Tetragonal TaRuNi2 from first principles

TaRuNi2 was derived from TaRuCo2 (P4/mmm; itself made from TaCo3 by substitution) by replacing Co by Ni.

Method
Structure relaxed by PBE in the program VASP.

Computing times, on virtual CPUs of a shared server
Method | k-points | One run
PBE (VASP) | 10×10×10 | 54 s on 1 CPU
One run is the wall time to compute the 4-atom cell from scratch, at fixed geometry with those k-points, plus any analysis of its bands, orbitals and charges, which differs between methods.

The properties listed below are for a state with no moment on Ni. The plasma energy is the unscreened one, from the bands' slopes on the Fermi surface, which was sampled on a fine grid of its own, and not on the k-mesh. It is not the plasmon's energy, which is shifted by transitions between bands. Among metals that have been measured, Drude fits to optical data mostly come within 10% of such values for simple and noble metals. They are up to about 40% lower for transition metals and their compounds, and lower still for strongly correlated ones. The mean over directions is a root mean square. Spin-orbit coupling can matter with Ta: in tests on metals with 5d elements, it lowered the plasma energy by 5% typically and 17% at most. The product ρλ of resistivity and mean free path follows from the Fermi surface alone, which was sampled on a fine grid of its own, and not on the k-mesh. It assumes one mean free path λ for all electrons, and gives neither ρ nor λ by itself. The smaller it is, the less resistivity a thin film's or wire's surfaces add. As a guide to real films it is rough: among metals that have been measured, fits to resistivity against thickness match it for some, and are larger for most, at times tenfold. The mean over directions is a harmonic one, and can be far from the value in any one direction: here the values in the basal plane and along c differ by a factor of up to 2.0. Spin-orbit coupling can matter with Ta: in tests on W and Pt, it raised ρλ by 10 to 25%.

Properties
Method | Formation energy (eV/atom) | Volume per atom (Å³) | Drude plasma energy (mean over directions), in eV | Resistivity times mean free path, ρλ (mean over directions), in 10⁻¹⁶ Ω m²
PBE | −0.319 | 13.22 | 4.10 | 9.82

It has no band gap in PBE, and the states at the Fermi level are mainly Ni d and Ru d.

Stability
At 0 K, PBE finds no imaginary vibration at the zone centre.

Structure
{"space_group": "P4/mmm (No. 123)", "abc_angstrom": [3.717, 3.717, 3.827], "angles": [90, 90, 90], "sites": [["Ni", "2e", 0, 0.5, 0.5], ["Ru", "1c", 0.5, 0.5, 0], ["Ta", "1a", 0, 0, 0]]}